Computed properties of Ag4Cu2Ni3 (Cm)

Ag4Cu2Ni3 was modelled from Ag4Cu5 (C2/m) by replacing 60% of the Cu by Ni in an ordered pattern.

We optimised the atoms and lattice with plane-wave r2SCAN in VASP, keeping the symmetry. For comparison we relaxed it with PBEsol (VASP) and the machine-learned potential PET-OMat-S.

Computing times, on virtual CPUs of a shared AMD EPYC server
Method | k-points | One run
r2SCAN (VASP) | 13×13×4 | not given
r2SCAN (GPAW) | 13×13×4 | 1.8 h on 8 CPUs
PBEsol (VASP) | 13×13×4 | not given
r2SCAN-L (VASP) | 13×13×4 | not given
PET-OMat-S | n/a | under 1 s on 1 CPU
One run is the wall time to compute the 9-atom cell from scratch, at fixed geometry with those k-points, plus any analysis of its bands, orbitals and charges, which differs between methods.

r2SCAN tends to overstate a metal's moments. The density of states is a broadened average over interpolated bands, and can be 20% or more from the value at the Fermi level itself. The spins were started parallel, and another order may lie lower.

data_Ag4Cu2Ni3
_symmetry_space_group_name_H-M 'Cm'
_symmetry_Int_Tables_number 8
_cell_length_a 9.64
_cell_length_b 2.801
_cell_length_c 9.759
_cell_angle_alpha 90
_cell_angle_beta 110.33
_cell_angle_gamma 90
loop_
_atom_site_label
_atom_site_fract_x
_atom_site_fract_y
_atom_site_fract_z
Cu1 0.9988 0 0.996
Ni1 0.6832 0 0.1785
Ni2 0.3096 0 0.8187
Ni3 0.6647 0 0.9132
Cu2 0.3412 0 0.0909
Ag1 0.9785 0 0.6995
Ag2 0.0239 0 0.3038
Ag3 0.6644 0 0.576
Ag4 0.3357 0 0.4235

Property | Method and value
Formation energy (eV/atom) | r2SCAN gives 0.150, PBEsol gives 0.124, PET-OMat-S gives 0.121
Spin moment per atom (μB) | r2SCAN gives 0.11, PBEsol gives 0.05
Volume per atom (Å³) | r2SCAN gives 13.73, PBEsol gives 13.37, PET-OMat-S gives 14.04
Bulk modulus (GPa) | PET-OMat-S gives 122
Density of states within 0.4 eV of E_F (states/eV per atom) | r2SCAN gives 0.75, PBEsol gives 0.90

It has no band gap in r2SCAN, and the states at the Fermi level are mainly Ni d.

At 0 K, PET-OMat-S finds no imaginary vibration in a supercell of 36 atoms. In r2SCAN it is unstable against its elements.